Relaxed structures: WS2

One point defect at a time was put into WS2: W-on-S antisite; W vacancy; Cu interstitial. The perfect cell has 24 atoms. Its lattice was held, and the atoms relaxed.

A neutral W-on-S antisite in WS2 (P63/mmc), 24-atom cell, spin-polarized, relaxed in rev-vdW-DF2 (VASP):
{"group": "P3m1", "cell": {"a": 6.34, "c": 12.399}, "sites": [["S", "1a", 0, 0, 0.8735], ["S", "1b", "1/3", "2/3", 0.1295], ["S", "1b", "1/3", "2/3", 0.3846], ["S", "3d", 0.0013, 0.5007, 0.8732], ["S", "3d", 0.0051, 0.5025, 0.6174], ["S", "3d", 0.3297, 0.1649, 0.385], ["S", "3d", 0.3347, 0.1674, 0.1293], ["W", "1a", 0, 0, 0.2554], ["W", "1a", 0, 0, 0.5878], ["W", "1b", "1/3", "2/3", 0.7465], ["W", "3d", 0.0008, 0.5004, 0.2575], ["W", "3d", 0.3278, 0.1639, 0.7451]]}

A neutral W vacancy in WS2 (P63/mmc), 24-atom cell, relaxed in rev-vdW-DF2 (VASP):
{"group": "P-6m2", "cell": {"a": 6.34, "c": 12.399}, "sites": [["S", "2g", 0, 0, 0.3728], ["S", "2h", "1/3", "2/3", 0.123], ["S", "6n", 0, 0.5, 0.3727], ["S", "6n", 0.336, 0.168, 0.1267], ["W", "1d", "1/3", "2/3", 0.5], ["W", "3j", 0.5072, 0.0144, 0], ["W", "3k", 0.3334, 0.1667, 0.5]]}

A neutral Cu interstitial in WS2 (P63/mmc), 24-atom cell, relaxed in rev-vdW-DF2 (VASP):
{"group": "P3m1", "cell": {"a": 6.34, "c": 12.399}, "sites": [["Cu", "1a", 0, 0, 0.0432], ["S", "1a", 0, 0, 0.6235], ["S", "1a", 0, 0, 0.8713], ["S", "1b", "1/3", "2/3", 0.138], ["S", "1b", "1/3", "2/3", 0.3972], ["S", "3d", 0.0013, 0.5006, 0.6225], ["S", "3d", 0.3315, 0.1657, 0.3945], ["S", "3d", 0.3473, 0.1737, 0.139], ["S", "3d", 0.5002, 0.0003, 0.879], ["W", "1a", 0, 0, 0.2668], ["W", "1b", "1/3", "2/3", 0.7511], ["W", "3d", 0.0048, 0.5024, 0.2681], ["W", "3d", 0.3377, 0.1689, 0.7498]]}
